Crystal record: In3P2Sb (C2221)

This crystal was derived from In3P2As (I-4m2; itself made from InP by substitution) by rearranging the P and As atoms into a pattern of space group C2221, then replacing As by Sb.

How was it computed?
PBE: plane-wave DFT (VASP), gave the structure
PET-MAD-S 1.6: machine-learned potential, relaxed for itself
r2SCAN: meta-GGA DFT (VASP), at the PBE geometry

Computing times, on virtual CPUs of a shared server
Method | k-points | One run
PBE (VASP) | 4×4×4 | 3.4 min on 2 CPUs
r2SCAN (VASP) | 4×4×4 | 9.5 min on 2 CPUs
HSE06+D3(BJ) (VASP) | 2×2×2 | 7.7 min on 4 CPUs
PET-MAD-S 1.6 | n/a | under 1 s on 1 CPU
One run is the wall time to compute the 12-atom cell from scratch, at fixed geometry with those k-points, plus any analysis of its bands, orbitals and charges, which differs between methods.

The formation energy's elemental references include orthorhombic P.

What does the calculation predict?
Method | Band gap (eV) | Formation energy (eV/atom) | Volume per atom (Å³) | Bulk modulus (GPa)
PBE | 0.00 | −0.164 | 29.49 | n/a
PET-MAD-S 1.6 | n/a | −0.292 | 28.47 | 57
r2SCAN | 0.36 | n/a | n/a | n/a

It has no band gap in PBE.

What is known of its stability?
At 0 K, PET-MAD-S 1.6 finds no imaginary vibration in a supercell of 48 atoms.

Where are the atoms?
The crystal is orthorhombic (C2221). Its primitive cell in fractional coordinates:
a, b, c = 6.188, 6.198, 9.732 Å; α, β, γ = 71.43°, 90°, 90°
P 0.25 0.3346 0.8308
P 0.75 0.8281 0.8437
P 0.25 0.6668 0.1664
P 0.75 0.4959 0.5081
Sb 0.75 0.1682 0.1635
Sb 0.25 0.9945 0.511
In 0 0.3607 0.3373
In 0.5 0.802 0.3373
In 0.023 0.9927 0.9928
In 0.477 0.5145 0.9928
In 0.523 0.1701 0.6817
In 0.977 0.6482 0.6817